Relaxed structures: Y3InO

One point defect at a time was put into Y3InO: O vacancy; In vacancy; H interstitial. The perfect cell has 30 atoms. Its lattice was held, and the atoms relaxed.

Y3InO (P63/mmc), relaxed in PBEsol:
{"group": "P6_3/mmc", "cell": {"a": 6.72, "c": 5.507}, "sites": [["In", "2c", "1/3", "2/3", 0.25], ["O", "2a", 0, 0, 0], ["Y", "6h", 0.1661, 0.3322, 0.75]]}

A neutral O vacancy in Y3InO (P63/mmc), 30-atom cell, relaxed in r2SCAN:
{"group": "R-3", "cell": {"a": 11.777, "c": 16.706}, "sites": [["In", "18f", 0.0004, 0.6661, 0.0823], ["O", "3b", 0, 0, 0.5], ["O", "6c", 0, 0, 0.1638], ["O", "6c", 0, 0, 0.3324], ["Y", "18f", 0.0002, 0.1661, 0.7509], ["Y", "18f", 0.0002, 0.8315, 0.9159], ["Y", "18f", 0.0002, 0.8344, 0.5833]]}

A neutral O vacancy in Y3InO (P63/mmc), 30-atom cell, relaxed in PBEsol:
{"group": "R-3", "cell": {"a": 11.64, "c": 16.521}, "sites": [["In", "18f", 0.0005, 0.6661, 0.0824], ["O", "3b", 0, 0, 0.5], ["O", "6c", 0, 0, 0.1634], ["O", "6c", 0, 0, 0.332], ["Y", "18f", 0.0002, 0.8314, 0.9163], ["Y", "18f", 0.0004, 0.1662, 0.7515], ["Y", "18f", 0.0008, 0.8349, 0.5834]]}

A neutral In vacancy in Y3InO (P63/mmc), 30-atom cell, relaxed in r2SCAN:
{"group": "R32", "cell": {"a": 11.777, "c": 16.706}, "sites": [["In", "6c", 0, 0, 0.3342], ["In", "9e", 0, 0.3343, 0.5], ["O", "18f", 0.0003, 0.6705, 0.9172], ["Y", "9d", 0, 0.5012, 0], ["Y", "9e", 0, 0.8331, 0.5], ["Y", "18f", 0.0017, 0.8325, 0.8302], ["Y", "18f", 0.002, 0.5006, 0.3321]]}

A neutral In vacancy in Y3InO (P63/mmc), 30-atom cell, relaxed in PBEsol:
{"group": "R32", "cell": {"a": 11.64, "c": 16.521}, "sites": [["In", "6c", 0, 0, 0.166], ["In", "9d", 0, 0.3346, 0], ["O", "18f", 0.0002, 0.6695, 0.583], ["Y", "9d", 0, 0.833, 0], ["Y", "9e", 0, 0.501, 0.5], ["Y", "18f", 0.0008, 0.8318, 0.3307], ["Y", "18f", 0.0024, 0.5013, 0.8325]]}

A neutral H interstitial in Y3InO (P63/mmc), 30-atom cell, relaxed in r2SCAN:
{"group": "R32", "cell": {"a": 11.777, "c": 16.706}, "sites": [["H", "3b", 0, 0, 0.5], ["In", "3a", 0, 0, 0], ["In", "6c", 0, 0, 0.3269], ["In", "9e", 0, 0.3325, 0.5], ["O", "18f", 0.0005, 0.6656, 0.4166], ["Y", "9d", 0, 0.501, 0], ["Y", "9e", 0, 0.8302, 0.5], ["Y", "18f", 0.0011, 0.5004, 0.3329], ["Y", "18f", 0.0013, 0.8338, 0.8342]]}

A neutral H interstitial in Y3InO (P63/mmc), 30-atom cell, relaxed in PBEsol:
{"group": "R32", "cell": {"a": 11.64, "c": 16.521}, "sites": [["H", "3b", 0, 0, 0.5], ["In", "3a", 0, 0, 0], ["In", "6c", 0, 0, 0.3283], ["In", "9e", 0, 0.3325, 0.5], ["O", "18f", 0.0004, 0.6651, 0.4165], ["Y", "9d", 0, 0.5012, 0], ["Y", "9e", 0, 0.8294, 0.5], ["Y", "18f", 0.0008, 0.5003, 0.3328], ["Y", "18f", 0.0017, 0.8341, 0.834]]}
